Fe2RuCo3Ni6 (Cm)

Fe2RuCo3Ni6 was derived from FeCoNi2 (R3m; itself made from Ni by substitution) by replacing 33.3% of the Fe by Ru in an ordered pattern.

PBEsol: plane-wave DFT (VASP), gave the structure
MACE-MPA-0: machine-learned potential, relaxed for itself

Computing times, on virtual CPUs of a shared server
Method | k-points | One run
PBEsol (VASP) | 9×9×4 | 4.6 min on 16 CPUs
MACE-MPA-0 | n/a | under 1 s on 1 CPU
One run is the wall time to compute the 12-atom cell from scratch, at fixed geometry with those k-points, plus any analysis of its bands, orbitals and charges, which differs between methods.

The density of states is a broadened average over interpolated bands, and can be 20% or more from the value at the Fermi level itself. The spins were started parallel, and another order may lie lower.

The crystal is monoclinic (Cm). Its primitive cell in fractional coordinates:
a, b, c = 4.28, 4.282, 8.217 Å; α, β, γ = 85°, 100.04°, 119.99°
Ru 0.249 0 0.7475
Fe 0.5831 0.6666 0.7494
Fe 0.9165 0.3334 0.7494
Co 0.8292 0.6635 0.4967
Co 0.1657 0.3365 0.4967
Co 0.5031 0 0.4977
Ni 0.9969 0 0.0022
Ni 0.334 0.6633 0.0029
Ni 0.6706 0.3367 0.0029
Ni 0.4168 0.3326 0.2516
Ni 0.7509 0 0.2516
Ni 0.0842 0.6674 0.2516

Formation energy (eV/atom): PBEsol gives 0.053, MACE-MPA-0 gives 0.046
Spin moment per atom (μB): PBEsol gives 0.99
Volume per atom (Å³): PBEsol gives 10.70, MACE-MPA-0 gives 11.37
Bulk modulus (GPa): MACE-MPA-0 gives 187
Density of states within 0.4 eV of E_F (states/eV per atom): PBEsol gives 1.40

It has no band gap in PBEsol, and the states at the Fermi level are mainly Ni d and Co d.

At 0 K, MACE-MPA-0 finds no imaginary vibration in a supercell of 48 atoms. In PBEsol it is unstable against its elements.